Crystal record: Mg2In2Br5Cl (I4/mmm)

Mg2In2Br5Cl was modelled from MgInCl3 (Pm-3m) by replacing 83.3% of the Cl by Br in an ordered pattern.

Our DFT code relaxed the cell in r2SCAN, with our DFT code's soft PAW datasets, plane waves to 500 eV, Gaussian smearing of 0.02 eV. That geometry also served for the hybrid HSE06 (VASP). A copy was also relaxed with PBEsol (our DFT code).

Computing times, on virtual CPUs of a shared AMD EPYC server
Method | k-points | One run
r2SCAN (our DFT code) | 5×5×5 | 42 s on 1 CPU
PBEsol (our DFT code) | 5×5×5 | 21 s on 1 CPU
HSE06 (VASP) | 3×3×3 | not given
One run is the wall time to compute the 10-atom cell from scratch, at fixed geometry with those k-points, plus any analysis of its bands, orbitals and charges, which differs between methods.

A machine-learned potential finds that this structure, once disturbed, distorts and gains at least 18 meV per atom. The formation energy's elemental references include the Br2 molecule.

The crystal is tetragonal (I4/mmm). Its primitive cell in POSCAR format:
Mg2In2Br5Cl
1.0
5.3131 0 5.0786
0 5.3131 5.0786
-5.3131 0 5.0786
Mg Br Cl In
2 5 1 2
Direct
0.992 0 0.992
0.508 0 0.508
0.25 0 0.75
0.75 0 0.25
0.75 0.5 0.75
0.25 0.5 0.25
0.25 0 0.25
0.75 0 0.75
0.25 0.5 0.75
0.75 0.5 0.25

Band gap (eV): r2SCAN gives 3.40, HSE06 gives 3.82, PBEsol gives 2.87
Formation energy (eV/atom): r2SCAN gives −1.422, PBEsol gives −1.241
Volume per atom (Å³): r2SCAN gives 28.67, PBEsol gives 27.72
Bulk modulus (GPa): PBEsol gives 32
Harmonic-mean electron mass (m_e): r2SCAN gives 0.358
Harmonic-mean hole mass (m_e): r2SCAN gives 0.70, PBEsol gives 0.63

In r2SCAN the gap is direct in this ordered cell; the valence edge is mainly Br p and In s; the conduction edge is mainly In p. GAM in the program VASP disagrees on the volume per atom, giving 30.91 Å³.

At 0 K, r2SCAN finds it unstable, with imaginary vibration at the zone centre (down to 45i cm⁻¹).